Relaxed structures: Sc4Pd2Ag

Films of Sc4Pd2Ag with (0001) faces were cut to different thicknesses. Each has the bulk's composition, and bare surfaces. Indices refer to the conventional cell of the ordered crystal (R-3m). The in-plane lattice was held at the bulk's, and all atoms relaxed.

Sc4Pd2Ag (R-3m), relaxed in PBEsol:
{"group": "R-3m", "cell": {"a": 4.639, "c": 22.184}, "sites": [["Ag", "3a", 0, 0, 0], ["Pd", "6c", 0, 0, 0.2536], ["Sc", "6c", 0, 0, 0.13], ["Sc", "6c", 0, 0, 0.3818]]}

Sc4Pd2Ag (R-3m), relaxed in r2SCAN+rVV10:
{"group": "R-3m", "cell": {"a": 4.664, "c": 22.277}, "sites": [["Ag", "3a", 0, 0, 0], ["Pd", "6c", 0, 0, 0.2535], ["Sc", "6c", 0, 0, 0.1299], ["Sc", "6c", 0, 0, 0.3819]]}

The (0001) surface of Sc4Pd2Ag (R-3m), 7.4 Å film, relaxed in r2SCAN:
7
Lattice="4.6805 0 0 -2.3403 4.0535 0 0 0 18.7665" pbc="T T F"
Sc 2.34 1.351 6.547
Pd 0 0 7.61
Sc 0 2.702 8.358
Ag 2.34 1.351 9.383
Sc 0 0 10.409
Pd 0 2.702 11.156
Sc 2.34 1.351 12.22

The (0001) surface of Sc4Pd2Ag (R-3m), 7.4 Å film, relaxed in PBEsol:
7
Lattice="4.6388 0 0 -2.3194 4.0173 0 0 0 18.7665" pbc="T T F"
Sc 2.319 1.339 6.568
Pd 0 0 7.629
Sc 0 2.678 8.363
Ag 2.319 1.339 9.383
Sc 0 0 10.404
Pd 0 2.678 11.138
Sc 2.319 1.339 12.199

The (0001) surface of Sc4Pd2Ag (R-3m), 7.4 Å film, relaxed in r2SCAN+rVV10:
7
Lattice="4.6639 0 0 -2.332 4.0391 0 0 0 18.7665" pbc="T T F"
Sc 2.332 1.346 6.545
Pd 0 0 7.619
Sc 0 2.693 8.358
Ag 2.332 1.346 9.383
Sc 0 0 10.408
Pd 0 2.693 11.147
Sc 2.332 1.346 12.222

The (0001) surface of Sc4Pd2Ag (R-3m), 14.8 Å film, relaxed in r2SCAN:
14
Lattice="4.6805 0 0 -2.3403 4.0535 0 0 0 26.1608" pbc="T T F"
Sc 2.34 1.351 6.493
Pd 0 0 7.571
Sc 0 2.702 8.3
Ag 2.34 1.351 9.315
Sc 0 0 10.393
Pd 0 2.702 11.153
Sc 2.34 1.351 12.239
Sc 0 2.702 13.922
Pd 2.34 1.351 15.007
Sc 0 0 15.768
Ag 0 2.702 16.846
Sc 2.34 1.351 17.861
Pd 0 0 18.59
Sc 0 2.702 19.668

The (0001) surface of Sc4Pd2Ag (R-3m), 14.8 Å film, relaxed in PBEsol:
14
Lattice="4.6388 0 0 -2.3194 4.0173 0 0 0 26.1608" pbc="T T F"
Sc 2.319 1.339 6.549
Pd 0 0 7.624
Sc 0 2.678 8.338
Ag 2.319 1.339 9.349
Sc 0 0 10.425
Pd 0 2.678 11.161
Sc 2.319 1.339 12.251
Sc 0 2.678 13.909
Pd 2.319 1.339 15
Sc 0 0 15.736
Ag 0 2.678 16.812
Sc 2.319 1.339 17.823
Pd 0 0 18.537
Sc 0 2.678 19.611

The (0001) surface of Sc4Pd2Ag (R-3m), 14.8 Å film, relaxed in r2SCAN+rVV10:
14
Lattice="4.6639 0 0 -2.332 4.0391 0 0 0 26.1608" pbc="T T F"
Sc 2.332 1.346 6.507
Pd 0 0 7.599
Sc 0 2.693 8.318
Ag 2.332 1.346 9.331
Sc 0 0 10.413
Pd 0 2.693 11.154
Sc 2.332 1.346 12.247
Sc 0 2.693 13.914
Pd 2.332 1.346 15.007
Sc 0 0 15.748
Ag 0 2.693 16.83
Sc 2.332 1.346 17.843
Pd 0 0 18.562
Sc 0 2.693 19.654

The (0001) surface of Sc4Pd2Ag (R-3m), 22.2 Å film, relaxed in r2SCAN:
21
Lattice="4.6805 0 0 -2.3403 4.0535 0 0 0 33.5551" pbc="T T F"
Sc 2.34 1.351 6.464
Pd 0 0 7.541
Sc 0 2.702 8.269
Ag 2.34 1.351 9.284
Sc 0 0 10.362
Pd 0 2.702 11.121
Sc 2.34 1.351 12.208
Sc 0 2.702 13.874
Pd 2.34 1.351 14.981
Sc 0 0 15.698
Ag 0 2.702 16.778
Sc 2.34 1.351 17.857
Pd 0 0 18.574
Sc 0 2.702 19.681
Sc 0 0 21.347
Pd 0 2.702 22.434
Sc 2.34 1.351 23.193
Ag 0 0 24.271
Sc 0 2.702 25.286
Pd 2.34 1.351 26.014
Sc 0 0 27.091

The (0001) surface of Sc4Pd2Ag (R-3m), 22.2 Å film, relaxed in PBEsol:
21
Lattice="4.6388 0 0 -2.3194 4.0173 0 0 0 33.5551" pbc="T T F"
Sc 2.319 1.339 6.553
Pd 0 0 7.626
Sc 0 2.678 8.341
Ag 2.319 1.339 9.353
Sc 0 0 10.428
Pd 0 2.678 11.163
Sc 2.319 1.339 12.256
Sc 0 2.678 13.898
Pd 2.319 1.339 15.012
Sc 0 0 15.701
Ag 0 2.678 16.778
Sc 2.319 1.339 17.854
Pd 0 0 18.543
Sc 0 2.678 19.657
Sc 0 0 21.299
Pd 0 2.678 22.392
Sc 2.319 1.339 23.127
Ag 0 0 24.202
Sc 0 2.678 25.215
Pd 2.319 1.339 25.929
Sc 0 0 27.002

The (0001) surface of Sc4Pd2Ag (R-3m), 22.2 Å film, relaxed in r2SCAN+rVV10:
21
Lattice="4.6639 0 0 -2.332 4.0391 0 0 0 33.5551" pbc="T T F"
Sc 2.332 1.346 6.496
Pd 0 0 7.587
Sc 0 2.693 8.305
Ag 2.332 1.346 9.318
Sc 0 0 10.401
Pd 0 2.693 11.14
Sc 2.332 1.346 12.235
Sc 0 2.693 13.885
Pd 2.332 1.346 15.002
Sc 0 0 15.696
Ag 0 2.693 16.778
Sc 2.332 1.346 17.86
Pd 0 0 18.553
Sc 0 2.693 19.67
Sc 0 0 21.32
Pd 0 2.693 22.415
Sc 2.332 1.346 23.154
Ag 0 0 24.237
Sc 0 2.693 25.25
Pd 2.332 1.346 25.968
Sc 0 0 27.059
